Relaxed structures: La3Pt2Si4

Films of La3Pt2Si4 were cut with (001) or (110) faces. Each has the bulk's composition, and bare surfaces. Indices refer to the conventional cell of the ordered crystal (C2/m). The in-plane lattice was held at the bulk's, and all atoms relaxed.

La3Pt2Si4 (C2/m), relaxed in r2SCAN+SOC:
{"group": "C2/m", "cell": {"a": 11.469, "b": 4.172, "c": 8.457, "beta": 98.37}, "sites": [["La", "2a", 0, 0, 0], ["La", "4i", 0.1654, 0.5, 0.664], ["Pt", "4i", 0.108, 0.5, 0.2776], ["Si", "4i", 0.0521, 0, 0.3856], ["Si", "4i", 0.2246, 0.5, 0.0651]]}

The (001) surface of La3Pt2Si4 (C2/m), 8.3 Å film, relaxed in r2SCAN:
9
Lattice="6.1057 0.0214 0 -1.4416 3.9189 0 0 0 19.3612" pbc="T T F"
Si 3.293 3.436 6.585
La 0.147 2.279 6.891
Pt 3.237 1.191 7.332
Si 1.747 0.642 9.126
La 3.36 3.461 9.681
Si 0.309 2.338 10.235
Pt 4.925 1.812 12.029
La 1.909 0.702 12.471
Si 3.427 3.485 12.776

The (001) surface of La3Pt2Si4 (C2/m), 8.3 Å film, relaxed in PBEsol:
9
Lattice="6.0199 -0.0003 0 -1.4352 3.9016 0 0 0 19.3612" pbc="T T F"
Si 3.31 3.432 6.624
La 0.195 2.286 6.937
Pt 3.227 1.187 7.359
Si 1.725 0.634 9.147
La 3.301 3.429 9.681
Si 0.292 2.322 10.215
Pt 4.81 1.769 12.003
La 1.822 0.67 12.424
Si 3.291 3.426 12.737

The (001) surface of La3Pt2Si4 (C2/m), 8.3 Å film, relaxed in r2SCAN+SOC:
9
Lattice="6.102 0.0222 0 -1.4402 3.9151 0 0 0 19.3612" pbc="T T F"
Si 3.268 3.425 6.589
La 0.134 2.272 6.899
Pt 3.216 1.183 7.328
Si 1.747 0.643 9.133
La 3.358 3.458 9.681
Si 0.308 2.336 10.228
Pt 4.941 1.818 12.033
La 1.921 0.707 12.462
Si 3.449 3.491 12.773

The (110) surface of La3Pt2Si4 (C2/m), 7.8 Å film, relaxed in r2SCAN:
18
Lattice="8.4633 0.0583 0 -0.893 6.0402 0 0 0 19.9541" pbc="T T F"
Pt 2.012 0.524 6.886
La 5.248 1.114 6.877
Si -0.193 1.568 6.915
Si 4.441 4.153 7.854
La 7.579 4.631 7.932
Si 2.36 5.137 8.278
Si 7.457 1.545 9.149
La 2.174 2.114 9.227
Pt 5.393 2.685 9.55
Pt 1.254 5.026 10.404
La 4.472 5.596 10.727
Si 0.083 0.125 10.805
Si 4.287 2.574 11.676
La 7.531 3.137 12.022
Si 2.206 3.557 12.1
Si 7.733 0.102 13.039
La 2.292 0.556 13.077
Pt 5.528 1.146 13.068

The (110) surface of La3Pt2Si4 (C2/m), 7.8 Å film, relaxed in PBEsol:
18
Lattice="8.3679 -0.0002 0 -0.9241 5.9486 0 0 0 19.9541" pbc="T T F"
Pt 2.006 0.527 6.881
La 5.195 1.081 6.903
Si -0.177 1.583 6.919
Si 4.405 4.083 7.851
La 7.483 4.529 7.964
Si 2.313 5.039 8.273
Si 7.372 1.473 9.144
La 2.151 2.057 9.246
Pt 5.318 2.623 9.563
Pt 1.202 4.918 10.391
La 4.368 5.483 10.708
Si 0.072 0.118 10.81
Si 4.207 2.502 11.681
La 7.405 3.011 11.99
Si 2.115 3.457 12.103
Si 7.621 0.009 13.035
La 2.248 0.51 13.051
Pt 5.438 1.064 13.073

The (110) surface of La3Pt2Si4 (C2/m), 7.8 Å film, relaxed in r2SCAN+SOC:
18
Lattice="8.4565 0.0689 0 -0.8848 6.0378 0 0 0 19.9541" pbc="T T F"
Pt 2.011 0.528 6.887
La 5.239 1.122 6.876
Si -0.186 1.562 6.915
Si 4.443 4.159 7.854
La 7.578 4.634 7.936
Si 2.359 5.144 8.281
Si 7.449 1.552 9.149
La 2.176 2.114 9.232
Pt 5.39 2.697 9.547
Pt 1.261 5.02 10.408
La 4.475 5.603 10.722
Si 0.087 0.127 10.805
Si 4.292 2.573 11.673
La 7.53 3.152 12.018
Si 2.208 3.557 12.1
Si 7.722 0.117 13.039
La 2.297 0.557 13.078
Pt 5.525 1.151 13.067
